Crystal record: KVWO6 (Ima2)

The starting structure is that of KSbWO6 (Ima2), with Sb replaced by V.

VASP relaxed the atoms and the lattice in PBE+U, with PBE PAW potentials (O, K_sv, V_pv, W_sv), a 520 eV cutoff, Gaussian smearing of 0.05 eV, U = 3.25 eV on V d, U = 6.2 eV on W d and 4×4×4 k-points along the computed cell's own vectors. r2SCAN was run once at that geometry, with no U, from the same starting spins. The spins are collinear and spin–orbit coupling is left out, so no moment has an orbital part. An atom's moment is the part within a sphere round it, so the atoms' moments needn't add up to the cell's.

Computing times, on virtual CPUs of a shared Intel Xeon server
Method | k-points | Work | Runs | Total CPU time
PBE+U (VASP) | 4×4×4 | 1 cell of 18 atoms, relaxed | 3 | 66 min
r2SCAN (VASP) | 4×4×4 | 1 cell of 18 atoms, fixed geometry | 1 | 72 min
A total includes any relaxation, mostly from another method's geometry, and further runs for band edges, spin states, other properties or references, whose cells and meshes can differ.

A machine-learned potential finds that the relaxed structure, once disturbed, distorts and gains about 18 meV per atom or more. The PBE+U formation energy is against the pure elements, each relaxed by the same method but with no U on V or W. It includes the fitted corrections of Wang et al. (2021) that the Materials Project uses: −0.687 eV for each O, −1.700 eV for each V and −4.438 eV for each W. In a test on known compounds, such values lay typically 0.05 eV per atom from measured enthalpies, and over 0.18 in one case of ten. It doesn't show whether the crystal is stable against other compounds.

The crystal is orthorhombic, Ima2 (No. 46), with a = 7.067 Å, b = 10.338 Å, c = 7.349 Å. These and the sites are of the conventional cell, and the computed one has 18 atoms.

Element | Site | Position | Spin moment in PBE+U (μB) | Spin moment in r2SCAN (μB)
O | 4b | 1/4, 0.0515, 0.0059 | 0.00 | 0.00
O | 4b | 1/4, 0.6853, 0.0058 | 0.00 | 0.00
O | 8c | 0.0578, 0.6261, 0.3214 | 0.00 | 0.00
O | 8c | 0.5548, 0.1259, 0.1908 | 0.00 | 0.00
K | 4b | 1/4, 0.1437, 0.4303 | 0.00 | 0.00
V | 4a | 0, 0, 0.9782 | 0.00 | 0.00
W | 4b | 3/4, 0.2384, 0.2473 | 0.00 | 0.00

Net spin moment of the 18-atom cell: PBE+U gives 0.00 μB, r2SCAN gives 0.00 μB
Formation energy: PBE+U gives −2.309 eV/atom
Volume: PBE+U gives 14.91 Å³ per atom

In PBE+U the state given has no atom with a moment of 0.1 μB or more, and a gap at the computed k-points. Its spins started with sizes of 3 μB on V and 0.6 μB on W. The crystal was first relaxed from a start with parallel spins, and one other pattern of signs was then tried at that geometry. That ended with much the same moments as the first. An order that wasn't tried may lie lower. The relaxation kept the symmetry of the atoms and their starting spins. Any distortions of under 0.02 Å were then averaged out.